Crystal record: KCoSbO4 (R-3)

The starting structure is that of KNiAsO4 (R-3), with Ni replaced by Co, and As replaced by Sb.

Method
VASP relaxed the atoms and the lattice in PBE+U, with PBE PAW potentials (O, K_sv, Co, Sb), a 520 eV cutoff, Gaussian smearing of 0.05 eV, U = 3.32 eV on Co d and 5×5×5 k-points along the computed cell's own vectors. r2SCAN was run once at that geometry, with no U, from the same starting spins. The spins are collinear and spin–orbit coupling is left out, so no moment has an orbital part. An atom's moment is the part within a sphere round it, so the atoms' moments needn't add up to the cell's. In a test, such moments on V to Ni lay typically 0.2 to 0.4 μB from measured ordered moments. In a test, a search of spin orders like the one below ended with antiparallel spins for three in four known antiferromagnets, and with parallel ones for seven in eight ferromagnets.

Computing times, on virtual CPUs of a shared server
Method | k-points | Work | Runs | Total CPU time
PBE+U (VASP) | 5×5×5 | 1 cell of 14 atoms, relaxed | 5 | 5 h
r2SCAN (VASP) | 5×5×5 | 1 cell of 14 atoms, fixed geometry | 1 | 39 min
A total includes any relaxation, mostly from another method's geometry, and further runs for band edges, spin states, other properties or references, whose cells and meshes can differ.

The PBE+U formation energy is against the pure elements, each relaxed by the same method but with no U on Co. It includes the fitted corrections of Wang et al. (2021) that the Materials Project uses: −0.687 eV for each O and −1.638 eV for each Co. In a test on known compounds, such values lay typically 0.05 eV per atom from measured enthalpies, and over 0.18 in one case of ten. It doesn't show whether the crystal is stable against other compounds.

Structure
The crystal is trigonal, R-3 (No. 148, hexagonal axes), with a = 5.301 Å, c = 29.928 Å. These and the sites are of the conventional cell, and the computed one has 14 atoms.

Element | Site | Position | Spin moment in PBE+U (μB) | Spin moment in r2SCAN (μB)
O | 6c | 0, 0, 0.1229 | 0.02 | 0.02
O | 18f | 0.3504, 0.0064, 0.0400 | 0.06 | 0.07
K | 6c | 0, 0, 0.2105 | 0.00 | 0.00
Co | 6c | 0, 0, 0.3350 | 2.72 | 2.69
Sb | 6c | 0, 0, 0.0598 | 0.02 | 0.02

Results
Property | Method and value
Net spin moment of the 14-atom cell | PBE+U gives 6.00 μB, r2SCAN gives 6.00 μB
Formation energy | PBE+U gives −1.726 eV/atom
Volume | PBE+U gives 17.34 Å³ per atom

In PBE+U the state given has parallel spins, and a gap at the computed k-points. Its spins started with sizes of 4 μB on Co. The crystal was first relaxed from a start with parallel spins, and two other patterns of signs were then tried at that geometry. The first state is the one given. The nearest other had antiparallel spins that cancel, and lay within 1 meV per atom of Co of it, above or below. So small a difference leaves the true order open. The relaxation kept the symmetry of the atoms and their starting spins. Any distortions of under 0.02 Å were then averaged out.